Relaxed structures: Rb2PbHfSe4

The Hf and Pb atoms of Rb2PbHfSe4 were arranged in different patterns on the sites that they share. All patterns used one cell of 24 atoms with 6 of these sites, and the atoms and the lattice relaxed.

Rb2PbHfSe4 (P-1), P2/m order, relaxed in r2SCAN (VASP):
{"group": "P-1", "cell": {"a": 4.129, "b": 7.51, "c": 8.183, "alpha": 73.94, "beta": 89.98, "gamma": 89.98}, "sites": [["Hf", "1g", 0, 0.5, 0.5], ["Pb", "1f", 0.5, 0, 0.5], ["Rb", "1a", 0, 0, 0], ["Rb", "1e", 0.5, 0.5, 0], ["Se", "2i", 0.0002, 0.7297, 0.6963], ["Se", "2i", 0.4998, 0.702, 0.3125]]}

Rb2PbHfSe4 (P-1), P2/m order, relaxed in PBEsol (VASP):
{"group": "P-1", "cell": {"a": 4.083, "b": 7.441, "c": 8.081, "alpha": 73.96, "beta": 89.96, "gamma": 89.97}, "sites": [["Hf", "1g", 0, 0.5, 0.5], ["Pb", "1f", 0.5, 0, 0.5], ["Rb", "1a", 0, 0, 0], ["Rb", "1e", 0.5, 0.5, 0], ["Se", "2i", 0.0002, 0.7307, 0.6976], ["Se", "2i", 0.4997, 0.703, 0.3116]]}

Rb2PbHfSe4 (P-1), P-1 order, relaxed in PBEsol (VASP):
{"group": "P-1", "cell": {"a": 8.531, "b": 9.166, "c": 10.865, "alpha": 68.87, "beta": 79.18, "gamma": 62.82}, "sites": [["Hf", "1h", 0.5, 0.5, 0.5], ["Hf", "2i", 0.3329, 0.5007, 0.1678], ["Pb", "1g", 0, 0.5, 0.5], ["Pb", "2i", 0.1649, 0.4959, 0.8381], ["Rb", "1b", 0, 0, 0.5], ["Rb", "1f", 0.5, 0, 0.5], ["Rb", "2i", 0.1717, 0.0088, 0.8101], ["Rb", "2i", 0.3255, 0.0096, 0.144], ["Se", "2i", 0.0538, 0.7094, 0.028], ["Se", "2i", 0.179, 0.2983, 0.3054], ["Se", "2i", 0.2205, 0.6904, 0.3385], ["Se", "2i", 0.3432, 0.2995, 0.6485], ["Se", "2i", 0.3774, 0.6856, 0.669], ["Se", "2i", 0.4905, 0.3121, 0.0022]]}

Rb2PbHfSe4 (P1), relaxed in PBEsol (VASP):
24
Lattice="7.153 -4.1212 -0.0934 -2.2709 4.136 7.8058 -7.2876 -8.4868 0.1601" pbc="T T T"
Rb 3.464 -2.198 0.046
Rb 0.008 -0.039 0.004
Se 1.103 -6.364 2.112
Se 5.011 -4.126 2.429
Se -2.226 -3.902 2.358
Se -2.61 -8.664 2.507
Se 1.111 -1.908 2.499
Se -6.125 -6.58 2.577
Pb 2.367 -4.27 3.823
Pb -1.199 -6.287 3.895
Pb -4.778 -4.233 3.945
Hf 2.44 0.002 3.91
Hf -1.27 -10.517 3.994
Hf -1.186 -2.146 3.964
Se 3.738 -1.958 5.271
Se 0.056 0.004 5.306
Se -0.086 -3.977 5.514
Se -3.839 -6.68 5.579
Se -7.302 -4.575 5.576
Se -3.275 -2.126 5.563
Rb -2.465 -4.447 7.822
Rb 1.327 -1.972 7.75
Rb -2.225 0.066 7.802
Rb -5.887 -2.143 7.872
